Relaxed structures: LiZnPS4

Hydrostatic pressure was applied to LiZnPS4. The atoms and the lattice relaxed at each pressure.

LiZnPS4 (I-4), relaxed in PBEsol (VASP):
{"group": "I-4", "cell": {"a": 5.723, "c": 8.891}, "sites": [["Li", "2b", 0, 0, 0.5], ["P", "2d", 0, 0.5, 0.75], ["S", "8g", 0.2132, 0.727, 0.8644], ["Zn", "2a", 0, 0, 0]]}

LiZnPS4 (I-4), at 1.5 GPa, relaxed in PBEsol (VASP):
{"group": "I-4", "cell": {"a": 5.628, "c": 8.805}, "sites": [["Li", "2b", 0, 0, 0.5], ["P", "2d", 0, 0.5, 0.75], ["S", "8g", 0.2199, 0.7299, 0.8628], ["Zn", "2a", 0, 0, 0]]}

LiZnPS4 (I-4), at 3 GPa, relaxed in PBEsol (VASP):
{"group": "I-4", "cell": {"a": 5.549, "c": 8.73}, "sites": [["Li", "2b", 0, 0, 0.5], ["P", "2d", 0, 0.5, 0.75], ["S", "8g", 0.2254, 0.7325, 0.8614], ["Zn", "2a", 0, 0, 0]]}

LiZnPS4 (I-4), at 4.5 GPa, relaxed in PBEsol (VASP):
{"group": "I-4", "cell": {"a": 5.483, "c": 8.655}, "sites": [["Li", "2b", 0, 0, 0.5], ["P", "2d", 0, 0.5, 0.75], ["S", "8g", 0.2302, 0.7348, 0.8601], ["Zn", "2a", 0, 0, 0]]}
